Relaxed structures: WSi2C3

Films of WSi2C3 with (010) faces were cut to different thicknesses. Each has the bulk's composition, and bare surfaces. Indices refer to the conventional cell of the ordered crystal (Imm2). The in-plane lattice was held at the bulk's, and all atoms relaxed.

The (010) surface of WSi2C3 (Imm2), 4.8 Å film, relaxed in r2SCAN:
6
Lattice="3.0345 0 0 0 4.6125 0 0 0 16.4406" pbc="T T F"
C 1.517 2.166 6.535
Si 0 1.388 6.953
C 0 0.014 8.22
W 1.517 3.257 8.22
Si 0 1.388 9.487
C 1.517 2.166 9.905

The (010) surface of WSi2C3 (Imm2), 4.8 Å film, relaxed in PBEsol:
6
Lattice="3.0403 0 0 0 4.6107 0 0 0 16.4406" pbc="T T F"
C 1.52 2.171 6.536
Si 0 1.383 6.953
C 0 0.006 8.22
W 1.52 3.26 8.22
Si 0 1.383 9.488
C 1.52 2.171 9.905

The (010) surface of WSi2C3 (Imm2), 9.6 Å film, relaxed in r2SCAN:
12
Lattice="3.0345 0 0 0 4.6125 0 0 0 21.2188" pbc="T T F"
C 1.517 2.234 6.534
Si 0 1.496 7.028
C 0 0.091 8.224
W 1.517 3.31 8.186
Si 0 1.084 9.838
C 1.517 2.163 9.922
C 0 4.469 11.297
Si 1.517 3.391 11.381
W 0 1.003 13.033
C 1.517 2.398 12.995
Si 1.517 3.802 14.19
C 0 4.54 14.685

The (010) surface of WSi2C3 (Imm2), 9.6 Å film, relaxed in PBEsol:
12
Lattice="3.0403 0 0 0 4.6107 0 0 0 21.2188" pbc="T T F"
C 1.52 2.25 6.55
Si 0 1.501 7.045
C 0 0.082 8.223
W 1.52 3.317 8.206
Si 0 1.072 9.843
C 1.52 2.152 9.918
C 0 4.457 11.301
Si 1.52 3.377 11.375
W 0 1.012 13.013
C 1.52 2.387 12.996
Si 1.52 3.807 14.174
C 0 4.556 14.669

The (010) surface of WSi2C3 (Imm2), 14.3 Å film, relaxed in r2SCAN:
18
Lattice="3.0345 0 0 0 4.6125 0 0 0 25.9971" pbc="T T F"
C 1.517 2.286 6.524
Si 0 1.542 7.012
C 0 0.136 8.2
W 1.517 3.348 8.183
Si 0 1.118 9.813
C 1.517 2.193 9.922
C 0 4.49 11.263
Si 1.517 3.394 11.387
W 0 0.932 12.999
C 1.517 2.41 12.999
Si 1.517 3.394 14.611
C 0 4.49 14.734
C 1.517 2.193 16.075
Si 0 1.118 16.184
C 0 0.136 17.797
W 1.517 3.348 17.814
Si 0 1.542 18.986
C 1.517 2.286 19.473

The (010) surface of WSi2C3 (Imm2), 14.3 Å film, relaxed in PBEsol:
18
Lattice="3.0403 0 0 0 4.6107 0 0 0 25.9971" pbc="T T F"
C 1.52 2.31 6.552
Si 0 1.552 7.035
C 0 0.131 8.207
W 1.52 3.362 8.215
Si 0 1.108 9.829
C 1.52 2.185 9.926
C 0 4.48 11.28
Si 1.52 3.382 11.392
W 0 0.94 12.999
C 1.52 2.383 12.999
Si 1.52 3.382 14.605
C 0 4.48 14.717
C 1.52 2.185 16.072
Si 0 1.108 16.168
C 0 0.131 17.79
W 1.52 3.362 17.782
Si 0 1.552 18.962
C 1.52 2.31 19.445

The (010) surface of WSi2C3 (Imm2), 19.1 Å film, relaxed in r2SCAN:
24
Lattice="3.0345 0 0 0 4.6125 0 0 0 30.7753" pbc="T T F"
C 1.517 2.311 6.509
Si 0 1.569 6.999
C 0 0.162 8.189
W 1.517 3.376 8.167
Si 0 1.145 9.8
C 1.517 2.22 9.905
C 0 4.516 11.252
Si 1.517 3.418 11.372
W 0 0.947 12.991
C 1.517 2.426 12.977
Si 1.517 3.399 14.589
C 0 4.491 14.73
C 1.517 2.185 16.045
Si 0 1.093 16.186
C 0 0.12 17.798
W 1.517 3.253 17.784
Si 0 1.112 19.404
C 1.517 2.21 19.524
C 0 4.527 20.87
Si 1.517 3.451 20.975
W 0 1.07 22.609
C 1.517 2.468 22.586
Si 1.517 3.875 23.776
C 0 0.005 24.266

The (010) surface of WSi2C3 (Imm2), 19.1 Å film, relaxed in PBEsol:
24
Lattice="3.0403 0 0 0 4.6107 0 0 0 30.7753" pbc="T T F"
C 1.52 2.336 6.552
Si 0 1.58 7.037
C 0 0.157 8.208
W 1.52 3.388 8.215
Si 0 1.134 9.829
C 1.52 2.212 9.924
C 0 4.507 11.282
Si 1.52 3.409 11.389
W 0 0.962 13.003
C 1.52 2.401 12.99
Si 1.52 3.395 14.593
C 0 4.49 14.72
C 1.52 2.185 16.055
Si 0 1.089 16.183
C 0 0.096 17.785
W 1.52 3.268 17.772
Si 0 1.103 19.386
C 1.52 2.201 19.493
Si 1.52 3.44 20.946
C 0 4.517 20.852
W 0 1.083 22.561
C 1.52 2.462 22.568
Si 1.52 3.885 23.738
C 0 0.03 24.224
